Relaxed structures: CoSi2

Biaxial strain was applied to CoSi2 in the (001) plane. Positive strain is tensile. The atoms and the rest of the lattice relaxed, so that the only stress is the imposed one.

CoSi2 (Fm-3m), -1.6% biaxial strain in the (001) plane, relaxed in PBEsol:
{"group": "I4/mmm", "cell": {"a": 3.696, "c": 5.427}, "sites": [["Co", "2a", 0, 0, 0], ["Si", "4d", 0, 0.5, 0.25]]}
